Relaxed structures: Ga4Sb3P

A uniaxial stress strained Ga4Sb3P along [111]. Positive strain is tensile. The atoms and the rest of the lattice relaxed, so that the only stress is the imposed one.

Ga4Sb3P (P-43m), relaxed in mBEEF (VASP):
{"group": "P-43m", "cell": {"a": 5.953}, "sites": [["Ga", "4e", 0.265, 0.265, 0.735], ["P", "1b", 0.5, 0.5, 0.5], ["Sb", "3d", 0, 0, 0.5]]}

Ga4Sb3P (P-43m), relaxed in HISS (our DFT code):
{"group": "P-43m", "cell": {"a": 5.927}, "sites": [["Ga", "4e", 0.2636, 0.2636, 0.7364], ["P", "1b", 0.5, 0.5, 0.5], ["Sb", "3d", 0, 0, 0.5]]}

Ga4Sb3P (P-43m), -1.5% uniaxial strain along [111], relaxed in r2SCAN (our DFT code):
{"group": "R3m", "cell": {"a": 8.456, "c": 10.171}, "sites": [["Ga", "3a", 0, 0, 0.512], ["Ga", "9b", 0.0191, 0.5096, 0.4948], ["P", "3a", 0, 0, 0.7498], ["Sb", "9b", 0.0008, 0.5004, 0.7512]]}

Ga4Sb3P (P-43m), -1.5% uniaxial strain along [111], relaxed in PBEsol (our DFT code):
{"group": "R3m", "cell": {"a": 8.43, "c": 10.137}, "sites": [["Ga", "3a", 0, 0, 0.0119], ["Ga", "9b", 0.0197, 0.5098, 0.9947], ["P", "3a", 0, 0, 0.2496], ["Sb", "9b", 0.001, 0.5005, 0.2514]]}

Ga4Sb3P (P-43m), -1.5% uniaxial strain along [111], relaxed in LAK (VASP):
{"group": "R3m", "cell": {"a": 8.605, "c": 10.356}, "sites": [["Ga", "3a", 0, 0, 0.0117], ["Ga", "9b", 0.0185, 0.5093, 0.9951], ["P", "3a", 0, 0, 0.2497], ["Sb", "9b", 0.0007, 0.5003, 0.2511]]}

Ga4Sb3P (P-43m), -1.5% uniaxial strain along [111], relaxed in HISS (our DFT code):
{"group": "R3m", "cell": {"a": 8.405, "c": 10.112}, "sites": [["Ga", "3a", 0, 0, 0.5121], ["Ga", "9b", 0.0187, 0.5093, 0.4948], ["P", "3a", 0, 0, 0.75], ["Sb", "9b", 0.0006, 0.5003, 0.7511]]}

Ga4Sb3P (P-43m), -3% uniaxial strain along [111], relaxed in r2SCAN (our DFT code):
{"group": "R3m", "cell": {"a": 8.482, "c": 10.016}, "sites": [["Ga", "3a", 0, 0, 0.5099], ["Ga", "9b", 0.02, 0.51, 0.4942], ["P", "3a", 0, 0, 0.7495], ["Sb", "9b", 0.0016, 0.5008, 0.7527]]}

Ga4Sb3P (P-43m), -3% uniaxial strain along [111], relaxed in PBEsol (our DFT code):
{"group": "R3m", "cell": {"a": 8.459, "c": 9.982}, "sites": [["Ga", "3a", 0, 0, 0.0093], ["Ga", "9b", 0.0208, 0.5104, 0.9941], ["P", "3a", 0, 0, 0.2491], ["Sb", "9b", 0.002, 0.501, 0.2531]]}

Ga4Sb3P (P-43m), -3% uniaxial strain along [111], relaxed in LAK (VASP):
{"group": "R3m", "cell": {"a": 8.633, "c": 10.198}, "sites": [["Ga", "3a", 0, 0, 0.0109], ["Ga", "9b", 0.0192, 0.5096, 0.994], ["P", "3a", 0, 0, 0.2501], ["Sb", "9b", 0.001, 0.5005, 0.2523]]}

Ga4Sb3P (P-43m), -3% uniaxial strain along [111], relaxed in HISS (our DFT code):
{"group": "R3m", "cell": {"a": 8.431, "c": 9.958}, "sites": [["Ga", "3a", 0, 0, 0.0102], ["Ga", "9b", 0.0194, 0.5097, 0.9942], ["P", "3a", 0, 0, 0.2498], ["Sb", "9b", 0.0013, 0.5007, 0.2525]]}

Ga4Sb3P (P-43m), -4.5% uniaxial strain along [111], relaxed in r2SCAN (our DFT code):
{"group": "R3m", "cell": {"a": 8.511, "c": 9.861}, "sites": [["Ga", "3a", 0, 0, 0.0075], ["Ga", "9b", 0.0209, 0.5104, 0.9935], ["P", "3a", 0, 0, 0.2492], ["Sb", "9b", 0.0024, 0.5012, 0.2543]]}

Ga4Sb3P (P-43m), -4.5% uniaxial strain along [111], relaxed in PBEsol (our DFT code):
{"group": "R3m", "cell": {"a": 8.49, "c": 9.828}, "sites": [["Ga", "3a", 0, 0, 0.0063], ["Ga", "9b", 0.022, 0.511, 0.9935], ["P", "3a", 0, 0, 0.2484], ["Sb", "9b", 0.0033, 0.5016, 0.2549]]}

Ga4Sb3P (P-43m), -4.5% uniaxial strain along [111], relaxed in LAK (VASP):
{"group": "R3m", "cell": {"a": 8.665, "c": 10.04}, "sites": [["Ga", "3a", 0, 0, 0.5082], ["Ga", "9b", 0.0213, 0.5107, 0.4935], ["P", "3a", 0, 0, 0.7493], ["Sb", "9b", 0.0023, 0.5011, 0.754]]}

Ga4Sb3P (P-43m), -4.5% uniaxial strain along [111], relaxed in HISS (our DFT code):
{"group": "R3m", "cell": {"a": 8.458, "c": 9.804}, "sites": [["Ga", "3a", 0, 0, 0.008], ["Ga", "9b", 0.0202, 0.5101, 0.9934], ["P", "3a", 0, 0, 0.2497], ["Sb", "9b", 0.002, 0.501, 0.254]]}

Ga4Sb3P (P-43m), -4.5% uniaxial strain along [111], relaxed in LDA (SIESTA):
{"group": "R3m", "cell": {"a": 8.45, "c": 9.781}, "sites": [["Ga", "3a", 0, 0, 0.0063], ["Ga", "9b", 0.0214, 0.5107, 0.9934], ["P", "3a", 0, 0, 0.2487], ["Sb", "9b", 0.003, 0.5015, 0.2549]]}

Ga4Sb3P (P-43m), -4.5% uniaxial strain along [111], other dimensions held, relaxed in r2SCAN (our DFT code):
{"group": "R3m", "cell": {"a": 8.431, "c": 9.861}, "sites": [["Ga", "3a", 0, 0, 0.0083], ["Ga", "9b", 0.0209, 0.5105, 0.9938], ["P", "3a", 0, 0, 0.2491], ["Sb", "9b", 0.0023, 0.5012, 0.2537]]}

Ga4Sb3P (P-43m), -4.5% uniaxial strain along [111], other dimensions held, relaxed in PBEsol (our DFT code):
{"group": "R3m", "cell": {"a": 8.403, "c": 9.828}, "sites": [["Ga", "3a", 0, 0, 0.507], ["Ga", "9b", 0.0221, 0.5111, 0.494], ["P", "3a", 0, 0, 0.7481], ["Sb", "9b", 0.0032, 0.5016, 0.7543]]}

Ga4Sb3P (P-43m), -4.5% uniaxial strain along [111], other dimensions held, relaxed in LAK (VASP):
{"group": "R3m", "cell": {"a": 8.584, "c": 10.04}, "sites": [["Ga", "3a", 0, 0, 0.5084], ["Ga", "9b", 0.0218, 0.5109, 0.494], ["P", "3a", 0, 0, 0.7487], ["Sb", "9b", 0.0025, 0.5012, 0.7536]]}

Ga4Sb3P (P-43m), -4.5% uniaxial strain along [111], other dimensions held, relaxed in mBEEF (VASP):
{"group": "R3m", "cell": {"a": 8.42, "c": 9.848}, "sites": [["Ga", "3a", 0, 0, 0.0204], ["Ga", "9b", 0.0178, 0.5089, 0.9905], ["P", "3a", 0, 0, 0.2556], ["Sb", "9b", 0.1682, 0.3365, 0.5841]]}

Ga4Sb3P (P-43m), -4.5% uniaxial strain along [111], other dimensions held, relaxed in HISS (our DFT code):
{"group": "R3m", "cell": {"a": 8.382, "c": 9.804}, "sites": [["Ga", "3a", 0, 0, 0.5088], ["Ga", "9b", 0.0203, 0.5101, 0.4937], ["P", "3a", 0, 0, 0.7496], ["Sb", "9b", 0.0019, 0.501, 0.7535]]}
